Relaxed structures: Nb2CN

Shear strain was applied to Nb2CN between [010] and [001]. The strain is the decrease of the right angle between them, in hundredths of a radian. Only the atoms relaxed in the strained cells.

Nb2CN (Cmmm), +0.75% shear strain between [010] and [001], relaxed in PBEsol (GPAW):
{"group": "C2/m", "cell": {"a": 13.261, "b": 4.403, "c": 4.407, "beta": 90.43}, "sites": [["C", "2c", 0, 0, 0.5], ["C", "4i", 0.1657, 0, 0.0004], ["N", "2b", 0, 0.5, 0], ["N", "4i", 0.1675, 0.5, 0.4994], ["Nb", "2a", 0, 0, 0], ["Nb", "2d", 0, 0.5, 0.5], ["Nb", "4i", 0.1611, 0, 0.5004], ["Nb", "4i", 0.1704, 0.5, 0.9994]]}

Nb2CN (Cmmm), +1.5% shear strain between [010] and [001], relaxed in PBEsol (GPAW):
{"group": "C2/m", "cell": {"a": 13.261, "b": 4.403, "c": 4.407, "beta": 90.86}, "sites": [["C", "2c", 0, 0, 0.5], ["C", "4i", 0.1657, 0, 0.0008], ["N", "2b", 0, 0.5, 0], ["N", "4i", 0.1675, 0.5, 0.499], ["Nb", "2a", 0, 0, 0], ["Nb", "2d", 0, 0.5, 0.5], ["Nb", "4i", 0.1611, 0, 0.5008], ["Nb", "4i", 0.1705, 0.5, 0.9991]]}

Nb2CN (Cmmm), +2.25% shear strain between [010] and [001], relaxed in PBEsol (GPAW):
{"group": "C2/m", "cell": {"a": 13.261, "b": 4.403, "c": 4.408, "beta": 91.29}, "sites": [["C", "2c", 0, 0, 0.5], ["C", "4i", 0.1657, 0, 0.0012], ["N", "2b", 0, 0.5, 0], ["N", "4i", 0.1675, 0.5, 0.4986], ["Nb", "2a", 0, 0, 0], ["Nb", "2d", 0, 0.5, 0.5], ["Nb", "4i", 0.1611, 0, 0.5013], ["Nb", "4i", 0.1704, 0.5, 0.9987]]}
